Relaxed structures: CaIr2

In CaIr2, one Ir atom in 16 was replaced by Ni or Pt. All runs used one cell of 24 atoms, in which the atoms and the lattice relaxed.

Ni substituting for Ir in CaIr2 (Fd-3m), 1 in 16, relaxed in PBEsol (Quantum ESPRESSO):
{"group": "R-3m", "cell": {"a": 10.566, "c": 12.887}, "sites": [["Ca", "6c", 0, 0, 0.3743], ["Ca", "18h", 0.0009, 0.5004, 0.6246], ["Ir", "9e", 0, 0.5, 0], ["Ir", "18g", 0, 0.2484, 0.5], ["Ir", "18h", 0.0821, 0.1643, 0.1657], ["Ni", "3a", 0, 0, 0]]}

Pt substituting for Ir in CaIr2 (Fd-3m), 1 in 16, relaxed in PBEsol (Quantum ESPRESSO):
{"group": "R-3m", "cell": {"a": 10.568, "c": 13.042}, "sites": [["Ca", "6c", 0, 0, 0.3755], ["Ca", "18h", 0.0007, 0.5004, 0.6247], ["Ir", "9e", 0, 0.5, 0], ["Ir", "18g", 0, 0.2479, 0.5], ["Ir", "18h", 0.0828, 0.1655, 0.1698], ["Pt", "3a", 0, 0, 0]]}
